Relaxed structures: Mg7ZnO8

The amount of Au in Mg7ZnO8 was varied, by putting it in place of one Mg atom (site 3 of 3) in cells of 32 and 16 atoms. In each cell the atoms and the lattice relaxed.

Mg7ZnO8 (Cmmm), relaxed in LDA (SIESTA):
{"group": "Cmmm", "cell": {"a": 5.923, "b": 11.843, "c": 4.19}, "sites": [["Mg", "2a", 0, 0, 0], ["Mg", "4i", 0, 0.2518, 0], ["Mg", "8q", 0.25, 0.3752, 0.5], ["O", "2c", 0, 0.5, 0.5], ["O", "2d", 0, 0, 0.5], ["O", "4j", 0, 0.2507, 0.5], ["O", "8p", 0.2472, 0.1261, 0], ["Zn", "2b", 0, 0.5, 0]]}

Au substituting for Mg (site 3 of 3) in Mg7ZnO8 (Cmmm), 7.14% Au, spin-polarized, relaxed in r2SCAN (VASP):
{"group": "C2/m", "cell": {"a": 12.1, "b": 8.431, "c": 6.666, "beta": 114.92}, "sites": [["Au", "2a", 0, 0, 0], ["Mg", "2b", 0, 0.5, 0], ["Mg", "4i", 0.1192, 0.5, 0.4903], ["Mg", "4i", 0.1301, 0, 0.5004], ["Mg", "8j", 0.0623, 0.2493, 0.7467], ["Mg", "8j", 0.191, 0.2484, 0.2536], ["O", "4e", 0.25, 0.25, 0], ["O", "4g", 0, 0.2601, 0], ["O", "4i", 0.0566, 0.5, 0.7437], ["O", "4i", 0.0621, 0, 0.7357], ["O", "4i", 0.1858, 0.5, 0.2454], ["O", "4i", 0.2123, 0, 0.2837], ["O", "8j", 0.1231, 0.2464, 0.4954], ["Zn", "4i", 0.244, 0.5, 0.9896]]}

Au substituting for Mg (site 3 of 3) in Mg7ZnO8 (Cmmm), 7.14% Au, spin-polarized, relaxed in PBEsol (VASP):
{"group": "C2/m", "cell": {"a": 12.132, "b": 8.45, "c": 6.677, "beta": 114.94}, "sites": [["Au", "2a", 0, 0, 0], ["Mg", "2b", 0, 0.5, 0], ["Mg", "4i", 0.119, 0.5, 0.4905], ["Mg", "4i", 0.1301, 0, 0.4998], ["Mg", "8j", 0.0626, 0.249, 0.7473], ["Mg", "8j", 0.1907, 0.248, 0.2528], ["O", "4e", 0.25, 0.25, 0], ["O", "4g", 0, 0.2594, 0], ["O", "4i", 0.0568, 0.5, 0.7442], ["O", "4i", 0.0622, 0, 0.7366], ["O", "4i", 0.1859, 0.5, 0.2451], ["O", "4i", 0.2124, 0, 0.2829], ["O", "8j", 0.1231, 0.2464, 0.4954], ["Zn", "4i", 0.2444, 0.5, 0.9902]]}

Au substituting for Mg (site 3 of 3) in Mg7ZnO8 (Cmmm), 7.14% Au, spin-polarized, relaxed in LDA (SIESTA):
{"group": "C2/m", "cell": {"a": 12.03, "b": 8.406, "c": 6.643, "beta": 115.42}, "sites": [["Au", "2a", 0, 0, 0], ["Mg", "2b", 0, 0.5, 0], ["Mg", "4i", 0.1191, 0.5, 0.4909], ["Mg", "4i", 0.1297, 0, 0.4986], ["Mg", "8j", 0.0635, 0.2495, 0.7483], ["Mg", "8j", 0.1903, 0.2484, 0.2522], ["O", "4e", 0.25, 0.25, 0], ["O", "4g", 0, 0.2599, 0], ["O", "4i", 0.0584, 0.5, 0.7459], ["O", "4i", 0.0644, 0, 0.7378], ["O", "4i", 0.1859, 0.5, 0.2457], ["O", "4i", 0.211, 0, 0.2799], ["O", "8j", 0.123, 0.2468, 0.4951], ["Zn", "4i", 0.2459, 0.5, 0.9931]]}

Au substituting for Mg (site 3 of 3) in Mg7ZnO8 (Cmmm), 14.3% Au, relaxed in r2SCAN (VASP):
{"group": "Cmmm", "cell": {"a": 6.129, "b": 12.248, "c": 4.229}, "sites": [["Au", "2a", 0, 0, 0], ["Mg", "4i", 0, 0.2442, 0], ["Mg", "8q", 0.2426, 0.3716, 0.5], ["O", "2c", 0, 0.5, 0.5], ["O", "2d", 0, 0, 0.5], ["O", "4j", 0, 0.2446, 0.5], ["O", "8p", 0.231, 0.3642, 0], ["Zn", "2b", 0, 0.5, 0]]}

Au substituting for Mg (site 3 of 3) in Mg7ZnO8 (Cmmm), 14.3% Au, relaxed in PBEsol (VASP):
{"group": "Cmmm", "cell": {"a": 6.141, "b": 12.243, "c": 4.236}, "sites": [["Au", "2a", 0, 0, 0], ["Mg", "4i", 0, 0.2438, 0], ["Mg", "8q", 0.2428, 0.3722, 0.5], ["O", "2c", 0, 0.5, 0.5], ["O", "2d", 0, 0, 0.5], ["O", "4j", 0, 0.2447, 0.5], ["O", "8p", 0.231, 0.3649, 0], ["Zn", "2b", 0, 0.5, 0]]}

Au substituting for Mg (site 3 of 3) in Mg7ZnO8 (Cmmm), 14.3% Au, relaxed in LDA (SIESTA):
{"group": "Cmmm", "cell": {"a": 6.089, "b": 12.113, "c": 4.223}, "sites": [["Au", "2a", 0, 0, 0], ["Mg", "4i", 0, 0.2434, 0], ["Mg", "8q", 0.2424, 0.3727, 0.5], ["O", "2c", 0, 0.5, 0.5], ["O", "2d", 0, 0, 0.5], ["O", "4j", 0, 0.2446, 0.5], ["O", "8p", 0.2299, 0.3656, 0], ["Zn", "2b", 0, 0.5, 0]]}
